Relaxed structures: Co2In3

One point defect at a time was put into Co2In3: Co vacancy; In vacancy (11-fold site); In interstitial. The perfect cell has 30 atoms. Its lattice was held, and the atoms relaxed.

A neutral Co vacancy in Co2In3 (P-3m1), 30-atom cell, spin-polarized, relaxed in r2SCAN (doubtful: the cells may differ in a second way, such as a distortion that only some of them made, so their differences needn't come from the stated change):
{"group": "P31m", "cell": {"a": 7.621, "c": 10.649}, "sites": [["Co", "1a", 0, 0, 0.5747], ["Co", "2b", "1/3", "2/3", 0.0603], ["Co", "2b", "1/3", "2/3", 0.5565], ["Co", "3c", 0, 0.3418, 0.4346], ["Co", "3c", 0, 0.3466, 0.936], ["In", "1a", 0, 0, 0.3281], ["In", "1a", 0, 0, 0.835], ["In", "2b", "1/3", "2/3", 0.3155], ["In", "2b", "1/3", "2/3", 0.8146], ["In", "3c", 0, 0.3226, 0.6845], ["In", "3c", 0, 0.3326, 0.1771], ["In", "3c", 0, 0.6756, 0.5055], ["In", "3c", 0, 0.6805, 0.9959]]}

A neutral Co vacancy in Co2In3 (P-3m1), 30-atom cell, spin-polarized, relaxed in PBEsol:
{"group": "P31m", "cell": {"a": 7.502, "c": 10.528}, "sites": [["Co", "1a", 0, 0, 0.5701], ["Co", "2b", "1/3", "2/3", 0.0661], ["Co", "2b", "1/3", "2/3", 0.5679], ["Co", "3c", 0, 0.3307, 0.4304], ["Co", "3c", 0, 0.3397, 0.9312], ["In", "1a", 0, 0, 0.324], ["In", "1a", 0, 0, 0.8318], ["In", "2b", "1/3", "2/3", 0.3226], ["In", "2b", "1/3", "2/3", 0.8209], ["In", "3c", 0, 0.3298, 0.6781], ["In", "3c", 0, 0.3408, 0.1769], ["In", "3c", 0, 0.6653, 0.5012], ["In", "3c", 0, 0.6772, 0.9994]]}

A neutral In vacancy (11-fold site) in Co2In3 (P-3m1), 30-atom cell, spin-polarized, relaxed in r2SCAN (doubtful: the cells may differ in a second way, such as a distortion that only some of them made, so their differences needn't come from the stated change):
{"group": "P31m", "cell": {"a": 7.621, "c": 10.649}, "sites": [["Co", "1a", 0, 0, 0.0614], ["Co", "1a", 0, 0, 0.5864], ["Co", "2b", "1/3", "2/3", 0.0557], ["Co", "2b", "1/3", "2/3", 0.5497], ["Co", "3c", 0, 0.3424, 0.9445], ["Co", "3c", 0, 0.371, 0.4447], ["In", "1a", 0, 0, 0.8274], ["In", "2b", "1/3", "2/3", 0.3024], ["In", "2b", "1/3", "2/3", 0.8159], ["In", "3c", 0, 0.2702, 0.2064], ["In", "3c", 0, 0.3386, 0.6807], ["In", "3c", 0, 0.6718, 0.0116], ["In", "3c", 0, 0.7068, 0.4641]]}

A neutral In vacancy (11-fold site) in Co2In3 (P-3m1), 30-atom cell, spin-polarized, relaxed in PBEsol:
{"group": "P31m", "cell": {"a": 7.502, "c": 10.528}, "sites": [["Co", "1a", 0, 0, 0.0545], ["Co", "1a", 0, 0, 0.5761], ["Co", "2b", "1/3", "2/3", 0.0662], ["Co", "2b", "1/3", "2/3", 0.5592], ["Co", "3c", 0, 0.3307, 0.9394], ["Co", "3c", 0, 0.3627, 0.4387], ["In", "1a", 0, 0, 0.8183], ["In", "2b", "1/3", "2/3", 0.3123], ["In", "2b", "1/3", "2/3", 0.822], ["In", "3c", 0, 0.2889, 0.195], ["In", "3c", 0, 0.3378, 0.6793], ["In", "3c", 0, 0.6615, 0.0056], ["In", "3c", 0, 0.6951, 0.4787]]}

A neutral In interstitial in Co2In3 (P-3m1), 30-atom cell, spin-polarized, relaxed in r2SCAN:
{"group": "P-31m", "cell": {"a": 7.621, "c": 10.649}, "sites": [["Co", "6k", 0, 0.314, 0.8226], ["Co", "6k", 0, 0.3364, 0.3237], ["In", "1a", 0, 0, 0], ["In", "2e", 0, 0, 0.2833], ["In", "4h", "1/3", "2/3", 0.2548], ["In", "6k", 0, 0.3369, 0.5731], ["In", "6k", 0, 0.3582, 0.0822]]}

A neutral In interstitial in Co2In3 (P-3m1), 30-atom cell, spin-polarized, relaxed in PBEsol:
{"group": "P-31m", "cell": {"a": 7.502, "c": 10.528}, "sites": [["Co", "6k", 0, 0.3138, 0.8224], ["Co", "6k", 0, 0.3351, 0.3229], ["In", "1a", 0, 0, 0], ["In", "2e", 0, 0, 0.2828], ["In", "4h", "1/3", "2/3", 0.2544], ["In", "6k", 0, 0.3378, 0.5726], ["In", "6k", 0, 0.3582, 0.0815]]}
